Relaxed structures: ZnInPS

Films of ZnInPS with (11-20) faces were cut to different thicknesses. Each has the bulk's composition, and bare surfaces. Indices refer to the conventional cell of the ordered crystal (R3m). The in-plane lattice was held at the bulk's, and all atoms relaxed.

ZnInPS (R3m), relaxed in HSE06:
{"group": "R3m", "cell": {"a": 4.043, "c": 19.593}, "sites": [["In", "3a", 0, 0, 0.4977], ["P", "3a", 0, 0, 0.1202], ["S", "3a", 0, 0, 0.6274], ["Zn", "3a", 0, 0, 0.9998]]}

ZnInPS (R3m), relaxed in r2SCAN+D3(BJ):
{"group": "R3m", "cell": {"a": 4.012, "c": 19.45}, "sites": [["In", "3a", 0, 0, 0.5022], ["P", "3a", 0, 0, 0.8806], ["S", "3a", 0, 0, 0.3719], ["Zn", "3a", 0, 0, 0.0002]]}

The (11-20) surface of ZnInPS (R3m), 4.0 Å film, relaxed in HSE06:
8
Lattice="6.9356 -0.0016 0 -2.3558 6.5953 0 0 0 15.0042" pbc="T T F"
P 0.918 4.177 6.126
S 5.606 1.007 6.57
Zn -0.977 3.254 7.105
In 1.199 6.366 7.243
In 2.377 3.069 7.761
Zn -2.155 6.551 7.899
S 4.428 4.304 8.434
P 2.096 0.88 8.878

The (11-20) surface of ZnInPS (R3m), 4.0 Å film, relaxed in PBEsol:
8
Lattice="6.8798 0.0001 0 -2.3352 6.5377 0 0 0 15.0042" pbc="T T F"
P 0.896 4.134 6.106
S 5.572 1.011 6.571
Zn -0.964 3.229 7.118
In 1.191 6.303 7.26
In 2.359 3.035 7.744
Zn -2.131 6.498 7.886
S 4.405 4.28 8.433
P 2.063 0.865 8.898

The (11-20) surface of ZnInPS (R3m), 4.0 Å film, relaxed in r2SCAN:
8
Lattice="6.9172 -0.0016 0 -2.3495 6.5777 0 0 0 15.0042" pbc="T T F"
P 0.903 4.161 6.117
S 5.599 1.013 6.585
Zn -0.969 3.249 7.107
In 1.195 6.342 7.253
In 2.369 3.053 7.751
Zn -2.143 6.538 7.897
S 4.425 4.302 8.419
P 2.078 0.872 8.888

The (11-20) surface of ZnInPS (R3m), 4.0 Å film, relaxed in r2SCAN+D3(BJ):
8
Lattice="6.8845 -0.0009 0 -2.3377 6.5448 0 0 0 15.0042" pbc="T T F"
P 0.901 4.139 6.104
S 5.577 1.006 6.568
Zn -0.966 3.235 7.102
In 1.186 6.312 7.25
In 2.355 3.04 7.754
Zn -2.135 6.507 7.902
S 4.408 4.278 8.436
P 2.07 0.867 8.9

The (11-20) surface of ZnInPS (R3m), 8.0 Å film, relaxed in HSE06:
16
Lattice="6.9356 -0.0016 0 -2.3558 6.5953 0 0 0 19.0126" pbc="T T F"
P 1.074 4.028 6.085
S 5.725 0.921 6.596
In 1.211 6.345 6.911
Zn -0.924 3.22 6.983
In 2.161 3.351 8.271
Zn 6.85 0.067 8.468
S 4.549 4.223 8.519
P 2.139 0.857 8.602
P 0.961 4.154 10.41
S 5.727 0.925 10.493
Zn 5.672 3.364 10.545
In 3.339 0.053 10.742
Zn -2.102 6.518 12.03
In 2.389 3.047 12.101
S 4.547 4.219 12.417
P 2.252 0.731 12.928

The (11-20) surface of ZnInPS (R3m), 8.0 Å film, relaxed in PBEsol:
16
Lattice="6.8798 0.0001 0 -2.3352 6.5377 0 0 0 19.0126" pbc="T T F"
P 1.055 3.979 6.072
S 5.698 0.921 6.631
In 1.201 6.28 6.946
Zn -0.896 3.192 7.033
In 2.145 3.326 8.261
Zn 6.781 0.072 8.497
S 4.522 4.202 8.527
P 2.101 0.846 8.627
P 0.933 4.115 10.385
S 5.69 0.934 10.486
Zn 5.613 3.341 10.515
In 3.312 0.057 10.751
Zn -2.064 6.461 11.98
In 2.368 3.011 12.066
S 4.53 4.19 12.381
P 2.223 0.71 12.94

The (11-20) surface of ZnInPS (R3m), 8.0 Å film, relaxed in r2SCAN:
16
Lattice="6.9172 -0.0016 0 -2.3495 6.5777 0 0 0 19.0126" pbc="T T F"
P 1.058 4.008 6.075
S 5.72 0.924 6.62
In 1.202 6.324 6.914
Zn -0.91 3.211 7.004
In 2.154 3.342 8.264
Zn 6.832 0.071 8.485
S 4.545 4.219 8.517
P 2.123 0.851 8.609
P 0.948 4.14 10.404
S 5.72 0.93 10.495
Zn 5.658 3.36 10.528
In 3.328 0.054 10.749
Zn -2.085 6.499 12.009
In 2.377 3.035 12.098
S 4.545 4.213 12.392
P 2.232 0.719 12.937

The (11-20) surface of ZnInPS (R3m), 8.0 Å film, relaxed in r2SCAN+D3(BJ):
16
Lattice="6.8845 -0.0009 0 -2.3377 6.5448 0 0 0 19.0126" pbc="T T F"
P 1.056 3.985 6.069
S 5.699 0.917 6.619
In 1.194 6.294 6.916
Zn -0.906 3.196 7.007
In 2.142 3.329 8.26
Zn 6.796 0.072 8.489
S 4.525 4.199 8.522
P 2.113 0.847 8.616
P 0.944 4.119 10.397
S 5.694 0.927 10.49
Zn 5.627 3.344 10.523
In 3.311 0.056 10.752
Zn -2.075 6.469 12.006
In 2.363 3.021 12.096
S 4.53 4.19 12.394
P 2.225 0.713 12.944

The (11-20) surface of ZnInPS (R3m), 12.0 Å film, relaxed in HSE06:
24
Lattice="6.9356 -0.0016 0 -2.3558 6.5953 0 0 0 23.021" pbc="T T F"
P 1.103 3.985 6.069
S 5.746 0.896 6.63
In 1.229 6.312 6.848
Zn -0.892 3.199 6.998
In 2.197 3.338 8.27
Zn 6.858 0.046 8.524
P 2.141 0.844 8.508
S 4.583 4.2 8.555
P 1.017 4.123 10.391
S 5.76 0.896 10.543
Zn 5.718 3.349 10.543
In 3.365 0.031 10.573
In 2.187 3.329 12.448
Zn 6.895 0.051 12.478
S 4.582 4.194 12.478
P 2.195 0.825 12.63
S 5.76 0.903 14.466
Zn 5.68 3.343 14.497
P 0.963 4.141 14.513
In 3.374 0.04 14.751
Zn -2.07 6.497 16.023
In 2.406 3.014 16.173
S 4.568 4.194 16.391
P 2.281 0.688 16.952

The (11-20) surface of ZnInPS (R3m), 12.0 Å film, relaxed in PBEsol:
24
Lattice="6.8798 0.0001 0 -2.3352 6.5377 0 0 0 23.021" pbc="T T F"
P 1.081 3.932 6.072
S 5.717 0.896 6.69
In 1.217 6.245 6.896
Zn -0.865 3.172 7.073
In 2.182 3.314 8.273
P 2.101 0.834 8.541
Zn 6.79 0.049 8.572
S 4.557 4.179 8.592
P 0.996 4.081 10.382
Zn 5.67 3.321 10.547
In 3.34 0.035 10.589
S 5.729 0.901 10.562
In 2.173 3.304 12.432
Zn 6.838 0.052 12.474
S 4.562 4.17 12.459
P 2.163 0.812 12.639
S 5.724 0.91 14.429
Zn 5.623 3.318 14.449
P 0.934 4.102 14.48
In 3.35 0.045 14.748
Zn -2.032 6.441 15.948
In 2.385 2.976 16.125
S 4.55 4.165 16.331
P 2.248 0.663 16.949

The (11-20) surface of ZnInPS (R3m), 12.0 Å film, relaxed in r2SCAN:
24
Lattice="6.9172 -0.0016 0 -2.3495 6.5777 0 0 0 23.021" pbc="T T F"
P 1.083 3.963 6.063
S 5.738 0.898 6.665
In 1.217 6.289 6.854
Zn -0.88 3.189 7.03
In 2.19 3.33 8.265
Zn 6.84 0.049 8.548
P 2.123 0.838 8.516
S 4.579 4.196 8.568
P 1.007 4.109 10.386
Zn 5.709 3.343 10.543
In 3.357 0.033 10.578
S 5.757 0.901 10.555
In 2.182 3.322 12.443
Zn 6.883 0.054 12.478
S 4.582 4.189 12.466
P 2.182 0.82 12.635
S 5.753 0.907 14.453
Zn 5.666 3.338 14.473
P 0.949 4.127 14.505
In 3.364 0.041 14.756
Zn -2.054 6.478 15.991
In 2.392 3 16.167
S 4.563 4.187 16.356
P 2.258 0.674 16.958

The (11-20) surface of ZnInPS (R3m), 12.0 Å film, relaxed in r2SCAN+D3(BJ):
24
Lattice="6.8845 -0.0009 0 -2.3377 6.5448 0 0 0 23.021" pbc="T T F"
P 1.08 3.939 6.065
S 5.716 0.891 6.675
In 1.208 6.258 6.864
Zn -0.875 3.175 7.043
In 2.179 3.316 8.268
P 2.113 0.834 8.531
Zn 6.804 0.049 8.564
S 4.558 4.176 8.582
P 1.002 4.088 10.385
Zn 5.681 3.325 10.547
In 3.341 0.035 10.586
S 5.731 0.899 10.56
In 2.172 3.307 12.435
Zn 6.85 0.053 12.474
S 4.563 4.171 12.461
P 2.171 0.816 12.636
S 5.727 0.904 14.439
Zn 5.635 3.322 14.457
P 0.944 4.106 14.49
In 3.348 0.043 14.753
Zn -2.044 6.448 15.978
In 2.377 2.985 16.157
S 4.547 4.164 16.346
P 2.249 0.667 16.956

The (11-20) surface of ZnInPS (R3m), 16.0 Å film, relaxed in HSE06:
32
Lattice="6.9356 -0.0016 0 -2.3558 6.5953 0 0 0 27.0294" pbc="T T F"
P 1.109 3.966 6.053
S 5.755 0.884 6.636
In 1.236 6.297 6.816
Zn -0.882 3.19 7.001
In 2.209 3.328 8.255
Zn 6.863 0.033 8.534
P 2.145 0.832 8.466
S 4.595 4.186 8.568
P 1.038 4.108 10.378
In 3.377 0.015 10.516
S 5.77 0.881 10.561
Zn 5.741 3.333 10.557
In 2.215 3.323 12.44
Zn 6.897 0.04 12.524
P 2.185 0.828 12.546
S 4.607 4.182 12.512
S 5.785 0.884 14.517
Zn 5.719 3.338 14.505
P 1.007 4.125 14.483
In 3.393 0.025 14.589
Zn 6.918 0.036 16.473
In 2.199 3.313 16.514
S 4.592 4.178 16.469
P 2.216 0.811 16.651
S 5.773 0.889 18.461
Zn 5.685 3.331 18.496
P 0.967 4.13 18.563
In 3.387 0.03 18.774
Zn -2.06 6.488 20.028
In 2.414 2.999 20.213
S 4.577 4.182 20.393
P 2.287 0.668 20.976

The (11-20) surface of ZnInPS (R3m), 16.0 Å film, relaxed in PBEsol:
32
Lattice="6.8798 0.0001 0 -2.3352 6.5377 0 0 0 27.0294" pbc="T T F"
P 1.085 3.911 6.074
S 5.724 0.884 6.721
In 1.223 6.228 6.879
Zn -0.856 3.164 7.1
In 2.195 3.304 8.275
P 2.104 0.822 8.512
Zn 6.794 0.038 8.607
S 4.569 4.165 8.631
P 1.017 4.066 10.386
In 3.352 0.019 10.543
S 5.738 0.885 10.604
Zn 5.693 3.305 10.586
In 2.205 3.297 12.436
Zn 6.84 0.04 12.541
S 4.59 4.157 12.52
P 2.154 0.815 12.564
S 5.758 0.888 14.509
Zn 5.672 3.309 14.488
P 0.986 4.084 14.466
In 3.373 0.029 14.593
Zn 6.861 0.037 16.443
S 4.571 4.154 16.426
In 2.185 3.288 16.486
P 2.184 0.797 16.643
S 5.736 0.896 18.399
Zn 5.627 3.306 18.423
P 0.936 4.091 18.517
In 3.363 0.035 18.755
Zn -2.023 6.433 19.93
In 2.391 2.959 20.15
S 4.557 4.153 20.309
P 2.252 0.642 20.955

The (11-20) surface of ZnInPS (R3m), 16.0 Å film, relaxed in r2SCAN:
32
Lattice="6.9172 -0.0016 0 -2.3495 6.5777 0 0 0 27.0294" pbc="T T F"
P 1.087 3.942 6.053
S 5.743 0.885 6.68
In 1.222 6.272 6.826
Zn -0.871 3.179 7.042
In 2.202 3.319 8.254
P 2.125 0.826 8.478
Zn 6.844 0.036 8.567
S 4.59 4.181 8.591
P 1.028 4.094 10.378
In 3.368 0.017 10.523
S 5.765 0.885 10.581
Zn -1.185 3.329 10.567
In 2.213 3.316 12.437
Zn 6.885 0.043 12.533
S 4.609 4.178 12.514
P 2.173 0.823 12.552
S 5.784 0.889 14.516
Zn 5.711 3.332 14.497
P 0.998 4.111 14.477
In 3.388 0.027 14.592
S 4.59 4.174 16.448
Zn -0.011 0.04 16.462
In 2.193 3.306 16.506
P 2.203 0.805 16.651
S 5.765 0.892 18.438
Zn 5.669 3.325 18.463
P 0.95 4.115 18.551
In 3.376 0.03 18.775
Zn -2.046 6.468 19.988
In 2.397 2.983 20.203
S 4.568 4.174 20.349
P 2.262 0.653 20.977

The (11-20) surface of ZnInPS (R3m), 16.0 Å film, relaxed in r2SCAN+D3(BJ):
32
Lattice="6.8845 -0.0009 0 -2.3377 6.5448 0 0 0 27.0294" pbc="T T F"
P 1.084 3.918 6.064
S 5.72 0.878 6.703
In 1.212 6.241 6.845
Zn -0.867 3.165 7.066
In 2.192 3.305 8.267
P 2.114 0.822 8.501
Zn 6.807 0.037 8.595
S 4.57 4.161 8.617
P 1.024 4.073 10.386
In 3.353 0.019 10.539
S 5.74 0.883 10.598
Zn -1.181 3.311 10.582
In 2.205 3.301 12.437
Zn 6.852 0.042 12.539
S 4.591 4.159 12.519
P 2.162 0.819 12.561
S 5.76 0.887 14.511
Zn 5.683 3.314 14.49
P 0.993 4.091 14.469
In 3.374 0.029 14.593
Zn -0.012 0.038 16.447
S 4.571 4.155 16.431
In 2.184 3.291 16.491
P 2.192 0.8 16.644
S 5.739 0.889 18.413
Zn 5.638 3.309 18.435
P 0.945 4.094 18.529
In 3.361 0.033 18.763
Zn -2.036 6.438 19.964
In 2.381 2.968 20.184
S 4.551 4.151 20.327
P 2.252 0.645 20.966
